CuP2MoSe6 (C2/c)

This crystal was built from CuP2CrSe6 (C2) by replacing Cr by Mo, then rearranging the Mo and Cu atoms into a pattern of space group C2/c.

How was it computed?
r2SCAN+rVV10: meta-GGA DFT (VASP), gave the structure
HSE06: hybrid DFT (VASP), at the r2SCAN+rVV10 geometry
rev-vdW-DF2: plane-wave DFT (VASP), relaxed for itself

Computing times, on virtual CPUs of a shared AMD EPYC server
Method | k-points | One run
r2SCAN+rVV10 (VASP) | 6×6×3 | not given
rev-vdW-DF2 (VASP) | 6×6×3 | not given
HSE06 (VASP) | 3×3×2 | not given
PBEsol+DMFT (w2dynamics) | 6×6×2 | 19 min on 16 CPUs
One run is the wall time to compute the 20-atom cell from scratch, at fixed geometry with those k-points, plus any analysis of its bands, orbitals and charges, which differs between methods. DMFT's k-points and times are for primitive cells, which can have fewer atoms, and one run covers its bands and all the iterations of its loop.

The formation energy's elemental references include orthorhombic P. The spins were started parallel, and another order may lie lower.

What does the calculation predict?
Property | Method and value
Band gap (eV) | r2SCAN+rVV10 gives 0.52, HSE06 gives 1.19, rev-vdW-DF2 gives 0.00
Formation energy (eV/atom) | r2SCAN+rVV10 gives −0.225, rev-vdW-DF2 gives −0.090
Spin moment per atom (μB) | r2SCAN+rVV10 gives 0.30, HSE06 gives 0.30, rev-vdW-DF2 gives 0.29
Volume per atom (Å³) | r2SCAN+rVV10 gives 22.80, rev-vdW-DF2 gives 22.61
Harmonic-mean electron mass (m_e) | r2SCAN+rVV10 gives 1.193
Harmonic-mean hole mass (m_e) | r2SCAN+rVV10 gives 0.76

In r2SCAN+rVV10 the valence edge is mainly Se p, Cu d and Mo d; the conduction edge is mainly Mo d and Se p. Dynamical mean-field theory (PBEsol+DMFT in w2dynamics; U = 3.2 eV and J = 0.53 eV on Mo d; a static U of 2 eV on P p and 3 eV on Se p) describes the paramagnet at 600 K. Such results depend on U and J, and a gap is typically 0.6 eV off. The paramagnet is an insulator, whose states are 20% Mo d just below the gap and 72% just above. It has a gap of about 0.9 eV and unscreened d moments of up to 2.7 μB.

Where are the atoms?
data_CuP2MoSe6
_symmetry_space_group_name_H-M 'C2/c'
_symmetry_Int_Tables_number 15
_cell_length_a 6.256
_cell_length_b 10.929
_cell_length_c 13.515
_cell_angle_alpha 90
_cell_angle_beta 99.2
_cell_angle_gamma 90
loop_
_atom_site_label
_atom_site_fract_x
_atom_site_fract_y
_atom_site_fract_z
P1 0.0299 0.2541 0.3326
Mo1 0 0.5855 0.25
Cu1 0 0.0482 0.75
Se1 0.1164 0.2494 0.6267
Se2 0.1261 0.4239 0.1265
Se3 0.1324 0.0865 0.1238